Relaxed structures: Zr2CoGa3

The outermost plane of Ga on both faces of a (10-10) film of Zr2CoGa3 was replaced by Al, Si or Sn. The film has 24 atoms in its cell. They relaxed, at the in-plane lattice that an earlier step gave it.

A (10-10) film of Zr2CoGa3, about 9 Å thick (on the ordered crystal's own axes), relaxed in PBEsol:
24
Lattice="5.1861 0 0 0 8.0397 0 0 0 20.4862" pbc="T T F"
Ga 2.593 2.01 6.363
Zr 0 0.506 6.656
Zr 0 3.513 6.656
Ga 1.274 6.03 7.217
Ga 3.912 6.03 7.217
Co 2.593 4.058 7.933
Co 2.593 8.001 7.933
Ga 1.316 2.01 8.715
Ga 3.87 2.01 8.715
Ga 2.593 6.03 9.478
Zr 0 4.525 9.559
Zr 0 7.534 9.559
Zr 2.593 0.506 10.928
Zr 2.593 3.514 10.928
Ga 0 2.01 11.008
Ga 1.277 6.03 11.771
Ga 3.909 6.03 11.771
Co 0 0.038 12.554
Co 0 3.981 12.554
Ga 1.319 2.01 13.269
Ga 3.867 2.01 13.269
Zr 2.593 4.526 13.83
Zr 2.593 7.533 13.83
Ga 0 6.03 14.123

A (10-10) film of Zr2CoGa3, about 9 Å thick (on the ordered crystal's own axes), relaxed in r2SCAN:
24
Lattice="5.1861 0 0 0 8.0397 0 0 0 20.4862" pbc="T T F"
Ga 2.593 2.01 6.32
Zr 0 0.496 6.586
Zr 0 3.524 6.586
Ga 1.277 6.03 7.208
Ga 3.909 6.03 7.208
Co 2.593 4.058 7.921
Co 2.593 8.001 7.921
Ga 1.317 2.01 8.683
Ga 3.869 2.01 8.683
Zr 0 4.52 9.538
Ga 2.593 6.03 9.478
Zr 0 7.539 9.538
Zr 2.593 0.501 10.948
Zr 2.593 3.519 10.948
Ga 0 2.01 11.009
Ga 1.276 6.03 11.804
Ga 3.91 6.03 11.804
Co 0 0.038 12.565
Co 0 3.982 12.565
Ga 1.316 2.01 13.278
Ga 3.87 2.01 13.278
Zr 2.593 4.515 13.9
Zr 2.593 7.544 13.9
Ga 0 6.03 14.166

A (10-10) film of Zr2CoGa3, about 9 Å thick (on the ordered crystal's own axes), with Al for the outermost Ga, relaxed in PBEsol:
24
Lattice="5.1861 0 0 0 8.0397 0 0 0 20.7607" pbc="T T F"
Al 2.593 2.01 6.516
Zr 0 0.496 6.789
Zr 0 3.524 6.789
Ga 1.278 6.03 7.354
Ga 3.909 6.03 7.354
Co 2.593 4.056 8.067
Co 2.593 8.003 8.067
Ga 1.315 2.01 8.843
Ga 3.871 2.01 8.843
Ga 2.593 6.03 9.621
Zr 0 4.523 9.7
Zr 0 7.536 9.7
Zr 2.593 0.504 11.061
Ga 0 2.01 11.139
Zr 2.593 3.516 11.061
Ga 1.278 6.03 11.918
Ga 3.908 6.03 11.918
Co 0 0.036 12.694
Co 0 3.984 12.694
Ga 1.316 2.01 13.406
Ga 3.871 2.01 13.406
Zr 2.593 4.516 13.972
Zr 2.593 7.544 13.972
Al 0 6.03 14.245

A (10-10) film of Zr2CoGa3, about 9 Å thick (on the ordered crystal's own axes), with Al for the outermost Ga, relaxed in r2SCAN:
24
Lattice="5.1861 0 0 0 8.0397 0 0 0 20.7607" pbc="T T F"
Al 2.593 2.01 6.485
Zr 0 0.484 6.717
Zr 0 3.536 6.717
Ga 1.28 6.03 7.345
Ga 3.906 6.03 7.345
Co 2.593 4.056 8.053
Co 2.593 8.004 8.053
Ga 1.314 2.01 8.811
Ga 3.872 2.01 8.811
Ga 2.593 6.03 9.62
Zr 0 4.519 9.679
Zr 0 7.541 9.679
Zr 2.593 0.499 11.082
Ga 0 2.01 11.141
Zr 2.593 3.521 11.082
Ga 1.279 6.03 11.95
Ga 3.907 6.03 11.95
Co 0 0.036 12.708
Co 0 3.984 12.708
Ga 1.313 2.01 13.416
Ga 3.873 2.01 13.416
Zr 2.593 4.504 14.043
Zr 2.593 7.556 14.043
Al 0 6.03 14.276

A (10-10) film of Zr2CoGa3, about 9 Å thick (on the ordered crystal's own axes), with Si for the outermost Ga, relaxed in PBEsol:
24
Lattice="5.1861 0 0 0 8.0397 0 0 0 20.7607" pbc="T T F"
Si 2.593 2.01 6.644
Zr 0 0.532 6.775
Zr 0 3.488 6.775
Ga 1.267 6.03 7.349
Ga 3.919 6.03 7.349
Co 2.593 0.009 8.035
Co 2.593 4.011 8.035
Ga 1.308 2.01 8.888
Ga 3.878 2.01 8.888
Ga 2.593 6.03 9.574
Zr 0 4.528 9.679
Zr 0 7.532 9.679
Zr 2.593 0.508 11.082
Zr 2.593 3.512 11.082
Ga 0 2.01 11.187
Ga 1.285 6.03 11.872
Ga 3.901 6.03 11.872
Co 0 4.029 12.726
Co 0 8.031 12.726
Ga 1.326 2.01 13.412
Ga 3.861 2.01 13.412
Zr 2.593 4.552 13.986
Zr 2.593 7.507 13.986
Si 0 6.03 14.117

A (10-10) film of Zr2CoGa3, about 9 Å thick (on the ordered crystal's own axes), with Si for the outermost Ga, relaxed in r2SCAN:
24
Lattice="5.1861 0 0 0 8.0397 0 0 0 20.7607" pbc="T T F"
Si 2.593 2.01 6.601
Zr 0 0.522 6.713
Zr 0 3.498 6.713
Ga 1.271 6.03 7.336
Ga 3.915 6.03 7.336
Co 2.593 0.008 8.016
Co 2.593 4.011 8.016
Ga 1.309 2.01 8.857
Ga 3.877 2.01 8.857
Ga 2.593 6.03 9.572
Zr 0 4.525 9.661
Zr 0 7.534 9.661
Zr 2.593 0.505 11.099
Zr 2.593 3.514 11.099
Ga 0 2.01 11.189
Ga 1.284 6.03 11.903
Ga 3.902 6.03 11.903
Co 0 4.028 12.745
Co 0 8.031 12.745
Ga 1.322 2.01 13.424
Ga 3.864 2.01 13.424
Zr 2.593 4.542 14.047
Zr 2.593 7.518 14.047
Si 0 6.03 14.16

A (10-10) film of Zr2CoGa3, about 9 Å thick (on the ordered crystal's own axes), with Sn for the outermost Ga, relaxed in PBEsol:
24
Lattice="5.1861 0 0 0 8.0397 0 0 0 20.7607" pbc="T T F"
Sn 2.593 2.01 6.225
Zr 0 0.473 6.777
Zr 0 3.547 6.777
Ga 1.27 6.03 7.376
Ga 3.916 6.03 7.376
Co 2.593 4.055 8.072
Co 2.593 8.004 8.072
Ga 1.315 2.01 8.833
Ga 3.871 2.01 8.833
Ga 2.593 6.03 9.613
Zr 0 4.526 9.705
Zr 0 7.534 9.705
Zr 2.593 0.506 11.056
Ga 0 2.01 11.148
Zr 2.593 3.514 11.056
Ga 1.278 6.03 11.928
Ga 3.908 6.03 11.928
Co 0 0.035 12.689
Co 0 3.984 12.689
Ga 1.323 2.01 13.385
Ga 3.863 2.01 13.385
Zr 2.593 4.493 13.983
Zr 2.593 7.566 13.983
Sn 0 6.03 14.536

A (10-10) film of Zr2CoGa3, about 9 Å thick (on the ordered crystal's own axes), with Sn for the outermost Ga, relaxed in r2SCAN:
24
Lattice="5.1861 0 0 0 8.0397 0 0 0 20.7607" pbc="T T F"
Sn 2.593 2.01 6.168
Zr 0 0.465 6.716
Zr 0 3.554 6.716
Ga 1.271 6.03 7.365
Ga 3.915 6.03 7.365
Co 2.593 4.054 8.051
Co 2.593 8.006 8.051
Ga 1.315 2.01 8.805
Ga 3.871 2.01 8.805
Ga 2.593 6.03 9.607
Zr 0 4.522 9.685
Zr 0 7.537 9.685
Zr 2.593 0.502 11.076
Zr 2.593 3.518 11.076
Ga 0 2.01 11.154
Ga 1.278 6.03 11.955
Ga 3.908 6.03 11.955
Co 0 0.034 12.709
Co 0 3.986 12.709
Ga 1.322 2.01 13.396
Ga 3.864 2.01 13.396
Zr 2.593 4.485 14.045
Zr 2.593 7.574 14.045
Sn 0 6.03 14.593
